Relaxed structures: Hf10CuSn7

One point defect at a time was put into Hf10CuSn7: Hf vacancy (14-fold site); Sn-on-Hf antisite (14-fold site). The perfect cell has 36 atoms. Its lattice was held, and the atoms relaxed.

Hf10CuSn7 (P-31m), relaxed in PBE (VASP):
{"group": "P-31m", "cell": {"a": 8.667, "c": 5.871}, "sites": [["Cu", "1b", 0, 0, 0.5], ["Hf", "2c", "1/3", "2/3", 0], ["Hf", "2d", "1/3", "2/3", 0.5], ["Hf", "6k", 0, 0.2729, 0.7361], ["Sn", "1a", 0, 0, 0], ["Sn", "6k", 0, 0.386, 0.2443]]}

A neutral Hf vacancy (14-fold site) in Hf10CuSn7 (P-31m), 36-atom cell, relaxed in PBE (VASP):
{"group": "P312", "cell": {"a": 8.667, "c": 11.742}, "sites": [["Cu", "1a", 0, 0, 0], ["Cu", "1b", 0, 0, 0.5], ["Hf", "1d", "1/3", "2/3", 0.5], ["Hf", "1e", "2/3", "1/3", 0], ["Hf", "1f", "2/3", "1/3", 0.5], ["Hf", "2h", "1/3", "2/3", 0.2396], ["Hf", "2i", "2/3", "1/3", 0.2499], ["Hf", "6l", 0.2733, 0.0036, 0.1208], ["Hf", "6l", 0.2743, 0.0021, 0.617], ["Sn", "2g", 0, 0, 0.2516], ["Sn", "6l", 0.0029, 0.3893, 0.8753], ["Sn", "6l", 0.0036, 0.3884, 0.3712]]}

A neutral Sn-on-Hf antisite (14-fold site) in Hf10CuSn7 (P-31m), 36-atom cell, relaxed in PBE (VASP):
{"group": "P312", "cell": {"a": 8.667, "c": 11.742}, "sites": [["Cu", "1a", 0, 0, 0], ["Cu", "1b", 0, 0, 0.5], ["Hf", "1d", "1/3", "2/3", 0.5], ["Hf", "1e", "2/3", "1/3", 0], ["Hf", "1f", "2/3", "1/3", 0.5], ["Hf", "2h", "1/3", "2/3", 0.2429], ["Hf", "2i", "2/3", "1/3", 0.2551], ["Hf", "6l", 0.0068, 0.277, 0.1175], ["Hf", "6l", 0.2731, 0.0017, 0.6172], ["Sn", "1c", "1/3", "2/3", 0], ["Sn", "2g", 0, 0, 0.2489], ["Sn", "6l", 0.0038, 0.3884, 0.3731], ["Sn", "6l", 0.3902, 0.0142, 0.8672]]}
